Relaxed structures: YF3

Films of YF3 with (0001) faces were cut to different thicknesses. Each has the bulk's composition, and bare surfaces. The in-plane lattice was held at the bulk's, and all atoms relaxed.

YF3 (P-3c1), relaxed in HSE06:
{"group": "P-3c1", "cell": {"a": 6.786, "c": 6.95}, "sites": [["F", "2a", 0, 0, 0.25], ["F", "4d", "1/3", "2/3", 0.1846], ["F", "12g", 0.0692, 0.3749, 0.9219], ["Y", "6f", 0, 0.346, 0.25]]}

YF3 (P-3c1), relaxed in r2SCAN+SOC:
{"group": "P-3c1", "cell": {"a": 6.765, "c": 6.951}, "sites": [["F", "2a", 0, 0, 0.25], ["F", "4d", "1/3", "2/3", 0.1822], ["F", "12g", 0.0675, 0.3742, 0.9211], ["Y", "6f", 0, 0.3457, 0.25]]}

The (0001) surface of YF3 (P-3c1), 3.5 Å film, relaxed in HSE06:
12
Lattice="6.7859 0 0 -3.3929 5.8767 0 0 0 15.3707" pbc="T T F"
F -0.652 2.433 6.582
F 1.612 4.096 6.582
F -0.96 5.225 6.582
F 3.393 1.959 6.713
F 0 0 7.685
Y 4.283 0 7.685
Y 1.251 2.167 7.685
Y -2.142 3.71 7.685
F 0 3.918 8.658
F 2.433 0.651 8.788
F 5.005 1.781 8.788
F 2.741 3.444 8.788

The (0001) surface of YF3 (P-3c1), 3.5 Å film, relaxed in PBEsol:
12
Lattice="6.7331 0 0 -3.3665 5.831 0 0 0 15.3707" pbc="T T F"
F -0.658 2.409 6.576
F 1.609 4.056 6.576
F -0.951 5.196 6.576
F 3.367 1.944 6.717
F 0 0 7.685
Y 4.256 0 7.685
Y 1.238 2.145 7.685
Y -2.128 3.686 7.685
F 0 3.887 8.653
F 2.415 0.635 8.795
F 4.976 1.775 8.795
F 2.708 3.422 8.795

The (0001) surface of YF3 (P-3c1), 3.5 Å film, relaxed in r2SCAN:
12
Lattice="6.7652 0 0 -3.3826 5.8588 0 0 0 15.3707" pbc="T T F"
F -0.666 2.417 6.573
F 1.622 4.073 6.573
F -0.956 5.227 6.573
F 3.383 1.953 6.725
F 0 0 7.685
Y 4.286 0 7.685
Y 1.24 2.147 7.685
Y -2.143 3.712 7.685
F 0 3.906 8.646
F 2.427 0.631 8.797
F 5.005 1.786 8.797
F 2.716 3.442 8.797

The (0001) surface of YF3 (P-3c1), 3.5 Å film, relaxed in r2SCAN+SOC:
12
Lattice="6.7653 0 0 -3.3826 5.8589 0 0 0 15.3707" pbc="T T F"
F -0.666 2.417 6.573
F 1.622 4.073 6.573
F -0.956 5.227 6.573
F 3.383 1.953 6.725
F 0 0 7.685
Y 4.286 0 7.685
Y 1.24 2.147 7.685
Y -2.143 3.712 7.685
F 0 3.906 8.646
F 2.426 0.632 8.797
F 5.005 1.786 8.797
F 2.716 3.442 8.797

The (0001) surface of YF3 (P-3c1), 6.9 Å film, relaxed in HSE06:
24
Lattice="6.7859 0 0 -3.3929 5.8767 0 0 0 18.8334" pbc="T T F"
F -0.748 2.42 6.531
F 1.671 4.019 6.531
F -0.923 5.314 6.531
F 3.393 1.959 7.037
F 0 0 7.515
Y 1.128 2.118 7.698
Y -2.123 3.841 7.698
Y 0.995 5.795 7.698
F 0 3.918 8.388
F 2.281 0.408 8.849
F 5.292 1.772 8.849
F 2.606 3.697 8.849
F 0.787 2.18 9.985
F -1.899 4.105 9.985
F 1.112 5.469 9.985
F 3.393 1.959 10.445
Y 2.398 0.082 11.135
Y 5.516 2.036 11.135
Y 2.265 3.759 11.135
F 0 0 11.318
F 0 3.918 11.796
F 4.316 0.563 12.302
F 1.722 1.857 12.302
F 4.14 3.457 12.302

The (0001) surface of YF3 (P-3c1), 6.9 Å film, relaxed in PBEsol:
24
Lattice="6.7331 0 0 -3.3665 5.831 0 0 0 18.8334" pbc="T T F"
F -0.749 2.418 6.537
F 1.647 3.973 6.537
F -0.898 5.271 6.537
F 3.367 1.944 7.066
F 0 0 7.49
Y 1.109 2.098 7.71
Y -2.104 3.821 7.71
Y 0.995 5.743 7.71
F 0 3.887 8.434
F 2.248 0.371 8.842
F 5.288 1.762 8.842
F 2.563 3.699 8.842
F 0.803 2.132 9.992
F -1.921 4.069 9.992
F 1.118 5.46 9.992
F 3.367 1.944 10.4
Y 2.372 0.088 11.123
Y 5.471 2.01 11.123
Y 2.257 3.733 11.123
F 0 0 11.344
F 0 3.887 11.767
F 4.264 0.56 12.297
F 1.72 1.858 12.297
F 4.116 3.413 12.297

The (0001) surface of YF3 (P-3c1), 6.9 Å film, relaxed in r2SCAN:
24
Lattice="6.7652 0 0 -3.3826 5.8588 0 0 0 18.8334" pbc="T T F"
F -0.756 2.418 6.527
F 1.667 3.995 6.527
F -0.91 5.305 6.527
F 3.383 1.953 7.062
F 0 0 7.505
Y 1.118 2.102 7.703
Y -2.121 3.84 7.703
Y 1.003 5.776 7.703
F 0 3.906 8.415
F 2.263 0.376 8.843
F 5.308 1.772 8.843
F 2.577 3.711 8.843
F 0.806 2.148 9.991
F -1.925 4.087 9.991
F 1.119 5.483 9.991
F 3.383 1.953 10.418
Y 2.38 0.083 11.131
Y 5.503 2.019 11.131
Y 2.265 3.756 11.131
F 0 0 11.328
F 0 3.906 11.772
F 4.293 0.554 12.306
F 1.716 1.864 12.306
F 4.139 3.441 12.306

The (0001) surface of YF3 (P-3c1), 6.9 Å film, relaxed in r2SCAN+SOC:
24
Lattice="6.7653 0 0 -3.3826 5.8589 0 0 0 18.8334" pbc="T T F"
F -0.756 2.418 6.527
F 1.667 3.995 6.527
F -0.91 5.305 6.527
F 3.383 1.953 7.061
F 0 0 7.505
Y 1.118 2.103 7.702
Y -2.121 3.84 7.702
Y 1.003 5.776 7.702
F 0 3.906 8.416
F 2.263 0.376 8.842
F 5.308 1.772 8.842
F 2.577 3.711 8.842
F 0.806 2.148 9.991
F -1.925 4.087 9.991
F 1.119 5.483 9.991
F 3.383 1.953 10.418
Y 2.38 0.083 11.131
Y 5.503 2.019 11.131
Y 2.265 3.756 11.131
F 0 0 11.328
F 0 3.906 11.772
F 4.293 0.554 12.306
F 1.716 1.864 12.306
F 4.139 3.441 12.306

The (0001) surface of YF3 (P-3c1), 10.4 Å film, relaxed in HSE06:
36
Lattice="6.7859 0 0 -3.3929 5.8767 0 0 0 22.2962" pbc="T T F"
F -0.725 2.375 6.552
F 1.698 4.061 6.552
F -0.974 5.317 6.552
F 3.393 1.959 6.921
F 0 0 7.651
Y 1.169 2.118 7.691
Y -2.143 3.806 7.691
Y 0.974 5.83 7.691
F 0 3.918 8.397
F 2.416 0.496 8.869
F 5.148 1.844 8.869
F 2.615 3.536 8.869
F 0.791 2.079 9.938
F -1.988 4.152 9.938
F 1.197 5.522 9.938
F 3.393 1.959 10.837
F 0 0 11.148
Y 2.302 0 11.148
Y -1.151 1.993 11.148
Y 2.242 3.884 11.148
F 0 3.918 11.459
F 4.59 0.354 12.358
F 1.405 1.725 12.358
F 4.184 3.798 12.358
F -0.778 2.34 13.428
F 1.755 4.033 13.428
F -0.977 5.38 13.428
F 3.393 1.959 13.899
F 0 0 14.645
Y 4.367 0.047 14.606
Y 1.25 2.071 14.606
Y 4.562 3.759 14.606
F 0 3.918 15.375
F 2.419 0.56 15.744
F 5.091 1.815 15.744
F 2.668 3.502 15.744

The (0001) surface of YF3 (P-3c1), 10.4 Å film, relaxed in PBEsol:
36
Lattice="6.7331 0 0 -3.3665 5.831 0 0 0 22.2962" pbc="T T F"
F -0.727 2.362 6.561
F 1.684 4.02 6.561
F -0.957 5.28 6.561
F 3.367 1.944 6.943
F 0 0 7.653
Y 1.155 2.099 7.705
Y -2.126 3.781 7.705
Y 0.971 5.782 7.705
F 0 3.887 8.423
F 2.38 0.477 8.872
F 5.13 1.823 8.872
F 2.589 3.531 8.872
F 0.802 2.074 9.952
F -1.971 4.1 9.952
F 1.17 5.488 9.952
F 3.367 1.944 10.808
F 0 0 11.148
Y 2.292 0 11.148
Y -1.146 1.985 11.148
Y 2.221 3.846 11.148
F 0 3.887 11.488
F 4.536 0.343 12.344
F 1.395 1.731 12.344
F 4.168 3.757 12.344
F -0.777 2.3 13.424
F 1.764 4.008 13.424
F -0.986 5.354 13.424
F 3.367 1.944 13.873
F 0 0 14.643
Y 4.338 0.049 14.591
Y 1.24 2.05 14.591
Y 4.522 3.732 14.591
F 0 3.887 15.353
F 2.409 0.551 15.735
F 5.051 1.811 15.735
F 2.639 3.469 15.735

The (0001) surface of YF3 (P-3c1), 10.4 Å film, relaxed in r2SCAN:
36
Lattice="6.7652 0 0 -3.3826 5.8588 0 0 0 22.2962" pbc="T T F"
F -0.734 2.361 6.546
F 1.705 4.042 6.546
F -0.971 5.314 6.546
F 3.383 1.953 6.931
F 0 0 7.664
Y 1.162 2.102 7.691
Y -2.143 3.801 7.691
Y 0.981 5.814 7.691
F 0 3.906 8.403
F 2.396 0.48 8.864
F 5.152 1.835 8.864
F 2.6 3.544 8.864
F 0.806 2.083 9.947
F -1.982 4.12 9.947
F 1.176 5.515 9.947
F 3.383 1.953 10.809
F 0 0 11.148
Y 2.302 0 11.148
Y -1.151 1.994 11.148
Y 2.232 3.865 11.148
F 0 3.906 11.487
F 4.559 0.344 12.349
F 1.401 1.739 12.349
F 4.188 3.776 12.349
F -0.782 2.314 13.432
F 1.77 4.024 13.432
F -0.987 5.379 13.432
F 3.383 1.953 13.894
F 0 0 14.632
Y 4.364 0.044 14.605
Y 1.239 2.058 14.605
Y 4.545 3.757 14.605
F 0 3.906 15.365
F 2.412 0.545 15.75
F 5.088 1.816 15.75
F 2.648 3.498 15.75

The (0001) surface of YF3 (P-3c1), 10.4 Å film, relaxed in r2SCAN+SOC:
36
Lattice="6.7653 0 0 -3.3826 5.8589 0 0 0 22.2962" pbc="T T F"
F -0.734 2.361 6.546
F 1.705 4.043 6.546
F -0.971 5.314 6.546
F 3.383 1.953 6.931
F 0 0 7.665
Y 1.162 2.102 7.691
Y -2.143 3.801 7.691
Y 0.981 5.814 7.691
F 0 3.906 8.403
F 2.396 0.48 8.864
F 5.152 1.835 8.864
F 2.6 3.544 8.864
F 0.805 2.082 9.947
F -1.982 4.12 9.947
F 1.176 5.515 9.947
F 3.383 1.953 10.81
F 0 0 11.148
Y 2.302 0 11.148
Y -1.151 1.994 11.148
Y 2.232 3.865 11.148
F 0 3.906 11.486
F 4.559 0.344 12.349
F 1.401 1.739 12.349
F 4.188 3.776 12.349
F -0.782 2.315 13.432
F 1.769 4.024 13.432
F -0.987 5.379 13.432
F 3.383 1.953 13.893
F 0 0 14.631
Y 4.364 0.044 14.605
Y 1.239 2.058 14.605
Y 4.545 3.757 14.605
F 0 3.906 15.366
F 2.412 0.545 15.75
F 5.088 1.816 15.75
F 2.649 3.498 15.75
